YCd3Si2 (P6/mmm)

This crystal was modelled from LaAg3Si2 (P6/mmm; itself made from LaRu3Si2 by substitution) by replacing La by Y, then replacing Ag by Cd.

How was it computed?
PBEsol: plane-wave DFT (VASP), gave the structure
PET-OMat-S: machine-learned potential, relaxed for itself

Computing times, on virtual CPUs of a shared server
Method | k-points | One run
PBEsol (VASP) | 7×7×9 | 77 s on 1 CPU
PET-OMat-S | n/a | under 1 s on 1 CPU
One run is the wall time to compute the 6-atom cell from scratch, at fixed geometry with those k-points, plus any analysis of its bands, orbitals and charges, which differs between methods.

A machine-learned potential finds that this structure, once disturbed, distorts and gains at least 187 meV per atom. The density of states is a broadened average over interpolated bands, and can be 20% or more from the value at the Fermi level itself.

What does the calculation predict?
Method | Formation energy (eV/atom) | Volume per atom (Å³) | Density of states at E_F (states/eV per atom)
PBEsol | 0.053 | 20.87 | 0.45
PET-OMat-S | 0.110 | 21.87 | n/a

It has no band gap in PBEsol.

What is known of its stability?
At 0 K, PET-OMat-S finds it unstable, with imaginary vibration at the zone centre (down to 90i cm⁻¹). In PBEsol it is unstable against its elements.

Where are the atoms?
The crystal is hexagonal (P6/mmm). Its primitive cell in JSON:
{"lattice_angstrom": [[5.6065, 0.0, 0.0], [-2.8032, 4.8553, 0.0], [0.0, 0.0, 4.5994]], "species": ["Si", "Si", "Cd", "Cd", "Cd", "Y"], "fractional": [[0.3333, 0.6667, 0.0], [0.6667, 0.3333, 0.0], [0.0, 0.5, 0.5], [0.5, 0.5, 0.5], [0.5, 0.0, 0.5], [0.0, 0.0, 0.0]]}